Ta5Fe4Sn4 (I4/m)

The starting structure is that of Nb5Cu4Si4 (I4/m), with Cu replaced by Fe, Si replaced by Sn, and Nb replaced by Ta.

VASP relaxed the atoms and the lattice in PBE, with PBE PAW potentials (Fe_pv, Sn_d, Ta_pv), a 520 eV cutoff, Gaussian smearing of 0.1 eV and 7×7×7 k-points along the computed cell's own vectors. The spins are collinear and spin–orbit coupling is left out, so no moment has an orbital part. An atom's moment is the part within a sphere round it, so the atoms' moments needn't add up to the cell's. In a test, such moments on V to Ni lay typically 0.2 to 0.4 μB from measured ordered moments. In a test, a search of spin orders like the one below ended with antiparallel spins for three in four known antiferromagnets, and with parallel ones for seven in eight ferromagnets.

Computing times, on virtual CPUs of a shared server
Method | k-points | Work | Runs | Total CPU time
PBE (VASP) | 7×7×7 | 1 cell of 13 atoms, relaxed | 11 | 18 h
A total includes any relaxation, mostly from another method's geometry, and further runs for band edges, spin states, other properties or references, whose cells and meshes can differ.

A machine-learned potential finds that the relaxed structure, once disturbed, distorts and gains about 6 meV per atom or more. The PBE formation energy is against the pure elements, each relaxed by the same method, and has no fitted corrections. In a test on known compounds, such values lay typically 0.05 eV per atom from measured enthalpies, and over 0.18 in one case of ten.

Property | Method and value
Net spin moment of the 13-atom cell | PBE gives 8.71 μB
Formation energy | PBE gives 0.146 eV/atom
Volume | PBE gives 17.94 Å³ per atom

In PBE the state given has parallel spins, and no gap or one of under 0.1 eV. Its spins started with sizes of 3 μB on Fe. The crystal was first relaxed from a start with parallel spins, and two other patterns of signs were then tried at that geometry. The first state is the one given. The nearest other had antiparallel spins that cancel, and lay 7 meV per atom of Fe above it. So small a difference leaves the true order open. The relaxation kept the symmetry of the atoms and their starting spins. Any distortions of under 0.02 Å were then averaged out.

As the formation energy is positive, the crystal is unstable against its elements in this method.

The crystal is tetragonal (I4/m). Its 13-atom cell in POSCAR format:
Ta5Fe4Sn4
1.0
0 0 -4.3026
5.2062 -5.2062 -2.1513
-5.2062 -5.2062 2.1513
Fe Sn Ta
4 4 5
Direct
0.402 0.5487 0.3526
0.598 0.4513 0.6474
0.9506 0.6474 0.5487
0.0494 0.3526 0.4513
0.2361 0.3537 0.8259
0.4102 0.8259 0.6463
0.5898 0.1741 0.3537
0.7639 0.6463 0.1741
0.5 0 0
0.089 0.737 0.9149
0.1741 0.9149 0.263
0.8259 0.0851 0.737
0.911 0.263 0.0851

Spin moments in μB, in the same order of atoms:
PBE: 2.31 2.31 2.31 2.31 −0.03 −0.03 −0.03 −0.03 −0.05 −0.06 −0.06 −0.06 −0.06